Relaxed structures: Ba3Zn4Ge2

In Ba3Zn4Ge2, every Zn atom was replaced by Cd or Hg. Each began in the structure of Ba3Zn4Ge2, and the atoms and the lattice relaxed within its symmetry.

Ba3Zn4Ge2 (C2/m), relaxed in PBEsol (VASP):
{"group": "C2/m", "cell": {"a": 12.276, "b": 4.377, "c": 9.042, "beta": 97.1}, "sites": [["Ba", "2a", 0, 0, 0], ["Ba", "4i", 0.1646, 0.5, 0.6616], ["Ge", "4i", 0.1115, 0.5, 0.2788], ["Zn", "4i", 0.0558, 0, 0.3854], ["Zn", "4i", 0.2221, 0.5, 0.0623]]}

Ba3Cd4Ge2 (C2/m), unstable to distortion according to a learned potential, relaxed in PBEsol (VASP):
{"group": "C2/m", "cell": {"a": 12.265, "b": 4.786, "c": 9.562, "beta": 105.89}, "sites": [["Ba", "2a", 0, 0, 0], ["Ba", "4i", 0.1711, 0.5, 0.657], ["Cd", "4i", 0.0486, 0, 0.3792], ["Cd", "4i", 0.2181, 0.5, 0.0613], ["Ge", "4i", 0.1013, 0.5, 0.2687]]}

Ba3Hg4Ge2 (C2/m), unstable to distortion according to a learned potential, relaxed in PBEsol (VASP):
{"group": "C2/m", "cell": {"a": 12.154, "b": 4.806, "c": 9.559, "beta": 107.09}, "sites": [["Ba", "2a", 0, 0, 0], ["Ba", "4i", 0.1686, 0.5, 0.659], ["Ge", "4i", 0.1028, 0.5, 0.2708], ["Hg", "4i", 0.0525, 0, 0.3809], ["Hg", "4i", 0.2176, 0.5, 0.0615]]}

Ba3Cd4Ge2 (C2/m), held on the lattice of Ba3Zn4Ge2, relaxed in r2SCAN (VASP):
{"group": "C2/m", "cell": {"a": 12.482, "b": 4.412, "c": 9.174, "beta": 96.84}, "sites": [["Ba", "2a", 0, 0, 0], ["Ba", "4i", 0.1662, 0.5, 0.6582], ["Cd", "4i", 0.0541, 0, 0.3809], ["Cd", "4i", 0.2243, 0.5, 0.0705], ["Ge", "4i", 0.1095, 0.5, 0.2792]]}

Ba3Cd4Ge2 (C2/m), held on the lattice of Ba3Zn4Ge2, relaxed in PBEsol (VASP):
{"group": "C2/m", "cell": {"a": 12.276, "b": 4.377, "c": 9.042, "beta": 97.11}, "sites": [["Ba", "2a", 0, 0, 0], ["Ba", "4i", 0.1674, 0.5, 0.6574], ["Cd", "4i", 0.0524, 0, 0.3796], ["Cd", "4i", 0.2237, 0.5, 0.07], ["Ge", "4i", 0.1084, 0.5, 0.2792]]}
